Computed properties of Sn2SiAs4 (P-42m)

This crystal was built from Si3As4 (P-43m) by replacing 66.7% of the Si by Ge in an ordered pattern, then replacing Ge by Sn.

We optimised the atoms and lattice with plane-wave PBE in our DFT code, keeping the symmetry. We then ran the hybrid PBEsol0 (PySCF) and r2SCAN (VASP) on the result. For comparison we relaxed it with the machine-learned potential MACE-MPA-0+D3(BJ).

Computing times, on virtual CPUs of a shared Intel Xeon (Granite Rapids) server
Method | k-points | One run
PBE (our DFT code) | 5×5×5 | 61 s on 1 CPU
r2SCAN (VASP) | 5×5×5 | not given
PBEsol0 (PySCF) | 3×3×3 | not given
MACE-MPA-0+D3(BJ) | n/a | under 1 s on 1 CPU
One run is the wall time to compute the 7-atom cell from scratch, at fixed geometry with those k-points, plus any analysis of its bands, orbitals and charges, which differs between methods.

{"space_group": "P-42m (No. 111)", "abc_angstrom": [5.848, 5.848, 5.461], "angles": [90, 90, 90], "sites": [["Sn", "2e", 0, 0.5, 0], ["Si", "1c", 0, 0, 0.5], ["As", "4n", 0.2664, 0.2664, 0.688]]}

Si has 4 As at 2.43 Å; Sn has 4 As at 2.68 Å.

At 0 K, MACE-MPA-0+D3(BJ) finds no imaginary vibration in a supercell of 56 atoms.

Band gap (eV): PBE gives 0.00, PBEsol0 gives 0.93, r2SCAN gives 0.13
Formation energy (eV/atom): PBE gives −0.024, MACE-MPA-0+D3(BJ) gives 0.003
Volume per atom (Å³): PBE gives 26.68, MACE-MPA-0+D3(BJ) gives 25.77
Bulk modulus (GPa): MACE-MPA-0+D3(BJ) gives 46

It has no band gap in PBE.